Relaxed structures: FeAl3Si2

In FeAl3Si2, one Fe atom in 4 was replaced by Mn or Co. All runs used one cell of 24 atoms, in which the atoms and the lattice relaxed.

FeAl3Si2 (I4cm), relaxed in r2SCAN (our DFT code):
{"group": "I4cm", "cell": {"a": 6.021, "c": 9.46}, "sites": [["Al", "4a", 0, 0, 0.2566], ["Al", "8c", 0.162, 0.338, 0.6088], ["Fe", "4a", 0, 0, 0.4998], ["Si", "8c", 0.1464, 0.3536, 0.9007]]}

FeAl3Si2 (I4cm), relaxed in PBEsol (our DFT code):
{"group": "I4cm", "cell": {"a": 6.007, "c": 9.474}, "sites": [["Al", "4a", 0, 0, 0.2563], ["Al", "8c", 0.1614, 0.3386, 0.6094], ["Fe", "4a", 0, 0, 0.4996], ["Si", "8c", 0.1473, 0.3527, 0.9003]]}

FeAl3Si2 (I4cm), relaxed in MS1 (VASP):
{"group": "I4cm", "cell": {"a": 6.014, "c": 9.495}, "sites": [["Al", "4a", 0, 0, 0.2575], ["Al", "8c", 0.1648, 0.3352, 0.6102], ["Fe", "4a", 0, 0, 0.0003], ["Si", "8c", 0.1453, 0.3547, 0.8985]]}

FeAl3Si2 (I4cm), relaxed in HSE06 (our DFT code):
{"group": "I4cm", "cell": {"a": 6.007, "c": 9.43}, "sites": [["Al", "4a", 0, 0, 0.2573], ["Al", "8c", 0.1632, 0.3368, 0.6087], ["Fe", "4a", 0, 0, 0.4999], ["Si", "8c", 0.1464, 0.3536, 0.9004]]}

FeAl3Si2 (I4cm), relaxed in LDA (CP2K):
{"group": "I4cm", "cell": {"a": 5.953, "c": 9.362}, "sites": [["Al", "4a", 0, 0, 0.2559], ["Al", "8c", 0.1618, 0.3382, 0.6096], ["Fe", "4a", 0, 0, 0.4996], ["Si", "8c", 0.1471, 0.3529, 0.9003]]}

Mn substituting for Fe in FeAl3Si2 (I4cm), 1 in 4, relaxed in r2SCAN (our DFT code):
{"group": "P4", "cell": {"a": 6.051, "c": 9.427}, "sites": [["Al", "1a", 0, 0, 0.2561], ["Al", "1a", 0, 0, 0.7556], ["Al", "1b", 0.5, 0.5, 0.2568], ["Al", "1b", 0.5, 0.5, 0.7582], ["Al", "4d", 0.1636, 0.338, 0.6085], ["Al", "4d", 0.164, 0.664, 0.1081], ["Fe", "1a", 0, 0, 0.5001], ["Fe", "1b", 0.5, 0.5, 0.0014], ["Fe", "1b", 0.5, 0.5, 0.5006], ["Mn", "1a", 0, 0, 0.0005], ["Si", "4d", 0.1441, 0.3531, 0.901], ["Si", "4d", 0.1467, 0.6456, 0.4005]]}

Mn substituting for Fe in FeAl3Si2 (I4cm), 1 in 4, relaxed in PBEsol (our DFT code):
{"group": "P4", "cell": {"a": 6.033, "c": 9.448}, "sites": [["Al", "1a", 0, 0, 0.2558], ["Al", "1a", 0, 0, 0.7551], ["Al", "1b", 0.5, 0.5, 0.2564], ["Al", "1b", 0.5, 0.5, 0.7577], ["Al", "4d", 0.1628, 0.3388, 0.6091], ["Al", "4d", 0.1631, 0.6631, 0.1087], ["Fe", "1a", 0, 0, 0.4997], ["Fe", "1b", 0.5, 0.5, 0.0009], ["Fe", "1b", 0.5, 0.5, 0.5002], ["Mn", "1a", 0, 0, 0], ["Si", "4d", 0.1452, 0.352, 0.9008], ["Si", "4d", 0.1478, 0.6467, 0.4002]]}

Mn substituting for Fe in FeAl3Si2 (I4cm), 1 in 4, relaxed in MS1 (VASP):
{"group": "P4", "cell": {"a": 6.041, "c": 9.47}, "sites": [["Al", "1a", 0, 0, 0.257], ["Al", "1a", 0, 0, 0.7568], ["Al", "1b", 0.5, 0.5, 0.258], ["Al", "1b", 0.5, 0.5, 0.7591], ["Al", "4d", 0.1672, 0.3346, 0.6099], ["Al", "4d", 0.1685, 0.6683, 0.11], ["Fe", "1a", 0, 0, 0.5005], ["Fe", "1b", 0.5, 0.5, 0.0018], ["Fe", "1b", 0.5, 0.5, 0.5011], ["Mn", "1a", 0, 0, 0.0012], ["Si", "4d", 0.143, 0.3551, 0.8982], ["Si", "4d", 0.1455, 0.644, 0.3984]]}

Mn substituting for Fe in FeAl3Si2 (I4cm), 1 in 4, relaxed in HSE06 (our DFT code):
{"group": "P4", "cell": {"a": 6.035, "c": 9.397}, "sites": [["Al", "1a", 0, 0, 0.2566], ["Al", "1a", 0, 0, 0.7564], ["Al", "1b", 0.5, 0.5, 0.2575], ["Al", "1b", 0.5, 0.5, 0.759], ["Al", "4d", 0.1655, 0.3363, 0.6084], ["Al", "4d", 0.1658, 0.6661, 0.1083], ["Fe", "1a", 0, 0, 0.5003], ["Fe", "1b", 0.5, 0.5, 0.0016], ["Fe", "1b", 0.5, 0.5, 0.5008], ["Mn", "1a", 0, 0, 0.0009], ["Si", "4d", 0.144, 0.3537, 0.9002], ["Si", "4d", 0.1466, 0.6454, 0.4001]]}

Mn substituting for Fe in FeAl3Si2 (I4cm), 1 in 4, relaxed in LDA (CP2K):
{"group": "P4", "cell": {"a": 5.979, "c": 9.333}, "sites": [["Al", "1a", 0, 0, 0.2554], ["Al", "1a", 0, 0, 0.7551], ["Al", "1b", 0.5, 0.5, 0.2561], ["Al", "1b", 0.5, 0.5, 0.7573], ["Al", "4d", 0.1633, 0.3382, 0.6094], ["Al", "4d", 0.1639, 0.664, 0.109], ["Fe", "1a", 0, 0, 0.4998], ["Fe", "1b", 0.5, 0.5, 0.0009], ["Fe", "1b", 0.5, 0.5, 0.5002], ["Mn", "1a", 0, 0, 0.0002], ["Si", "4d", 0.145, 0.3526, 0.9006], ["Si", "4d", 0.1475, 0.6464, 0.4001]]}

Co substituting for Fe in FeAl3Si2 (I4cm), 1 in 4, relaxed in r2SCAN (our DFT code):
{"group": "P4", "cell": {"a": 6.002, "c": 9.507}, "sites": [["Al", "1a", 0, 0, 0.2579], ["Al", "1a", 0, 0, 0.7568], ["Al", "1b", 0.5, 0.5, 0.2573], ["Al", "1b", 0.5, 0.5, 0.7545], ["Al", "4d", 0.1605, 0.3384, 0.6089], ["Al", "4d", 0.1612, 0.6593, 0.1101], ["Co", "1a", 0, 0, 0.999], ["Fe", "1a", 0, 0, 0.4997], ["Fe", "1b", 0.5, 0.5, 0.4993], ["Fe", "1b", 0.5, 0.5, 0.9979], ["Si", "4d", 0.1462, 0.6466, 0.4014], ["Si", "4d", 0.1487, 0.3562, 0.8993]]}

Co substituting for Fe in FeAl3Si2 (I4cm), 1 in 4, relaxed in PBEsol (our DFT code):
{"group": "P4", "cell": {"a": 5.99, "c": 9.517}, "sites": [["Al", "1a", 0, 0, 0.2575], ["Al", "1a", 0, 0, 0.7565], ["Al", "1b", 0.5, 0.5, 0.2568], ["Al", "1b", 0.5, 0.5, 0.7542], ["Al", "4d", 0.1598, 0.339, 0.6094], ["Al", "4d", 0.1605, 0.6587, 0.1106], ["Co", "1a", 0, 0, 0.9992], ["Fe", "1a", 0, 0, 0.4996], ["Fe", "1b", 0.5, 0.5, 0.4992], ["Fe", "1b", 0.5, 0.5, 0.9979], ["Si", "4d", 0.1471, 0.6475, 0.4011], ["Si", "4d", 0.1496, 0.3553, 0.899]]}

Co substituting for Fe in FeAl3Si2 (I4cm), 1 in 4, relaxed in MS1 (VASP):
{"group": "P4", "cell": {"a": 5.995, "c": 9.542}, "sites": [["Al", "1a", 0, 0, 0.2587], ["Al", "1a", 0, 0, 0.7576], ["Al", "1b", 0.5, 0.5, 0.258], ["Al", "1b", 0.5, 0.5, 0.7551], ["Al", "4d", 0.1623, 0.3363, 0.6103], ["Al", "4d", 0.1624, 0.6605, 0.1112], ["Co", "1a", 0, 0, 0.9996], ["Fe", "1a", 0, 0, 0.5001], ["Fe", "1b", 0.5, 0.5, 0.4998], ["Fe", "1b", 0.5, 0.5, 0.9982], ["Si", "4d", 0.1453, 0.6459, 0.3993], ["Si", "4d", 0.1477, 0.3563, 0.8977]]}

Co substituting for Fe in FeAl3Si2 (I4cm), 1 in 4, relaxed in HSE06 (our DFT code):
{"group": "P4", "cell": {"a": 5.988, "c": 9.48}, "sites": [["Al", "1a", 0, 0, 0.2587], ["Al", "1a", 0, 0, 0.757], ["Al", "1b", 0.5, 0.5, 0.2582], ["Al", "1b", 0.5, 0.5, 0.7548], ["Al", "4d", 0.1614, 0.3374, 0.6089], ["Al", "4d", 0.162, 0.6594, 0.11], ["Co", "1a", 0, 0, 0.9987], ["Fe", "1a", 0, 0, 0.4998], ["Fe", "1b", 0.5, 0.5, 0.4995], ["Fe", "1b", 0.5, 0.5, 0.9978], ["Si", "4d", 0.1463, 0.6467, 0.4012], ["Si", "4d", 0.149, 0.3556, 0.8991]]}

Co substituting for Fe in FeAl3Si2 (I4cm), 1 in 4, relaxed in LDA (CP2K):
{"group": "P4", "cell": {"a": 5.936, "c": 9.406}, "sites": [["Al", "1a", 0, 0, 0.257], ["Al", "1a", 0, 0, 0.7563], ["Al", "1b", 0.5, 0.5, 0.2564], ["Al", "1b", 0.5, 0.5, 0.7537], ["Al", "4d", 0.16, 0.3387, 0.6096], ["Al", "4d", 0.1608, 0.6589, 0.1109], ["Co", "1a", 0, 0, 0.9992], ["Fe", "1a", 0, 0, 0.4996], ["Fe", "1b", 0.5, 0.5, 0.4992], ["Fe", "1b", 0.5, 0.5, 0.9979], ["Si", "4d", 0.1469, 0.6473, 0.401], ["Si", "4d", 0.1495, 0.3557, 0.8989]]}
